ZrTaNbN (P21/m)

This crystal was built from ZrTa2N (P4/nmm) by making a 2 + 2 superlattice of Ta and Nb (100) planes (on the ordered crystal's own axes).

r2SCAN: meta-GGA DFT (VASP), gave the structure
PBEsol: plane-wave DFT (VASP), relaxed for itself

Computing times, on virtual CPUs of a shared Intel Xeon server
Method | k-points | One run
r2SCAN (VASP) | 9×5×3 | 3.7 min on 8 CPUs
PBEsol (VASP) | 9×5×3 | 2.5 min on 6 CPUs
One run is the wall time to compute the 16-atom cell from scratch, at fixed geometry with those k-points, plus any analysis of its bands, orbitals and charges, which differs between methods.

Optical values are for the mean permittivity over polarisations, from direct transitions, broadened by 0.1 eV or more, and lack excitons, local fields and phonons. They have a k-mesh of their own (12×8×4), which can leave them a few per cent off. Free electrons have Gaussian fillings of 0.2 eV here, and an assumed damping of 0.1 eV. In tests on known metals, the reflectance of orange or red light was typically 5 points off, but up to 30 in coloured ones such as copper and gold. In tests on known crystals, the index and extinction at 193 nm were typically 0.1 off, and at times 0.6. The density of states is a broadened average over interpolated bands, and can be 20% or more from the value at the Fermi level itself.

Property | Method and value
Formation energy (eV/atom) | r2SCAN gives −0.961, PBEsol gives −0.950
Volume per atom (Å³) | r2SCAN gives 15.40, PBEsol gives 15.03
Reflectance at 589 nm (%) | r2SCAN gives 56.6, PBEsol gives 60.4
Refractive index at 589 nm | r2SCAN gives 2.56, PBEsol gives 2.68
Extinction coefficient at 193 nm | r2SCAN gives 2.47, PBEsol gives 2.43
Density of states within 0.4 eV of E_F (states/eV per atom) | r2SCAN gives 0.67, PBEsol gives 0.70

It has no band gap in r2SCAN, and the states at the Fermi level are mainly Nb d, Ta d and Zr d.

The crystal is monoclinic (P21/m). Its primitive cell in POSCAR format:
ZrTaNbN
1.0
-3.3201 0 0
0 0.0121 -6.6368
0 -11.1847 0.0206
N Zr Nb Ta
4 4 4 4
Direct
0 0.7493 0.9019
0 0.2497 0.8998
0.5 0.0003 0.1002
0.5 0.5007 0.0981
0 0.7497 0.0989
0 0.2514 0.0988
0.5 0.9986 0.9012
0.5 0.5003 0.9011
0 0.748 0.4236
0.5 0.502 0.5764
0 0.7489 0.7123
0.5 0.5011 0.2877
0 0.2529 0.4283
0.5 0.9971 0.5717
0 0.2486 0.7119
0.5 0.0014 0.2881